Relaxed structures: MgB2

In MgB2, a fraction x of the Mg atoms was replaced by Cd. Every composition used one cell of 12 atoms with 4 of these sites, and the atoms and the lattice relaxed.

MgB2 (P6/mmm), relaxed in r2SCAN (VASP):
{"group": "P6/mmm", "cell": {"a": 3.069, "c": 3.498}, "sites": [["B", "2d", "1/3", "2/3", 0.5], ["Mg", "1a", 0, 0, 0]]}

MgB2 (P6/mmm), relaxed in OFR2 (VASP):
{"group": "P6/mmm", "cell": {"a": 3.075, "c": 3.493}, "sites": [["B", "2d", "1/3", "2/3", 0.5], ["Mg", "1a", 0, 0, 0]]}

Mg3CdB8 (P6/mmm), relaxed in PBEsol (VASP):
{"group": "P6/mmm", "cell": {"a": 6.167, "c": 3.582}, "sites": [["B", "2d", "1/3", "2/3", 0.5], ["B", "6m", 0.1679, 0.3357, 0.5], ["Cd", "1a", 0, 0, 0], ["Mg", "3f", 0, 0.5, 0]]}

Mg3CdB8 (P6/mmm), relaxed in OFR2 (VASP):
{"group": "P6/mmm", "cell": {"a": 6.191, "c": 3.591}, "sites": [["B", "2d", "1/3", "2/3", 0.5], ["B", "6m", 0.168, 0.3361, 0.5], ["Cd", "1a", 0, 0, 0], ["Mg", "3f", 0, 0.5, 0]]}

MgCdB4 (Pmmm), relaxed in r2SCAN (VASP):
{"group": "Pmmm", "cell": {"a": 3.111, "b": 3.693, "c": 5.394}, "sites": [["B", "2r", 0, 0.5, 0.3335], ["B", "2t", 0.5, 0.5, 0.1624], ["Cd", "1d", 0.5, 0, 0.5], ["Mg", "1a", 0, 0, 0]]}

MgCdB4 (Pmmm), relaxed in PBEsol (VASP):
{"group": "Pmmm", "cell": {"a": 3.102, "b": 3.665, "c": 5.373}, "sites": [["B", "2r", 0, 0.5, 0.3333], ["B", "2t", 0.5, 0.5, 0.1634], ["Cd", "1d", 0.5, 0, 0.5], ["Mg", "1a", 0, 0, 0]]}

MgCdB4 (Pmmm), relaxed in OFR2 (VASP):
{"group": "Pmmm", "cell": {"a": 3.115, "b": 3.684, "c": 5.4}, "sites": [["B", "2r", 0, 0.5, 0.3334], ["B", "2t", 0.5, 0.5, 0.1627], ["Cd", "1d", 0.5, 0, 0.5], ["Mg", "1a", 0, 0, 0]]}

MgCd3B8 (P6/mmm), relaxed in PBEsol (VASP):
{"group": "P6/mmm", "cell": {"a": 6.236, "c": 3.752}, "sites": [["B", "2d", "1/3", "2/3", 0.5], ["B", "6m", 0.1661, 0.3321, 0.5], ["Cd", "3f", 0, 0.5, 0], ["Mg", "1a", 0, 0, 0]]}

MgCd3B8 (P6/mmm), relaxed in OFR2 (VASP):
{"group": "P6/mmm", "cell": {"a": 6.267, "c": 3.782}, "sites": [["B", "2d", "1/3", "2/3", 0.5], ["B", "6m", 0.1659, 0.3318, 0.5], ["Cd", "3f", 0, 0.5, 0], ["Mg", "1a", 0, 0, 0]]}

CdB2 (P6/mmm), relaxed in r2SCAN (VASP):
{"group": "P6/mmm", "cell": {"a": 3.139, "c": 3.921}, "sites": [["B", "2d", "1/3", "2/3", 0.5], ["Cd", "1a", 0, 0, 0]]}

CdB2 (P6/mmm), relaxed in PBEsol (VASP):
{"group": "P6/mmm", "cell": {"a": 3.13, "c": 3.843}, "sites": [["B", "2d", "1/3", "2/3", 0.5], ["Cd", "1a", 0, 0, 0]]}

CdB2 (P6/mmm), relaxed in OFR2 (VASP):
{"group": "P6/mmm", "cell": {"a": 3.136, "c": 3.933}, "sites": [["B", "2d", "1/3", "2/3", 0.5], ["Cd", "1a", 0, 0, 0]]}
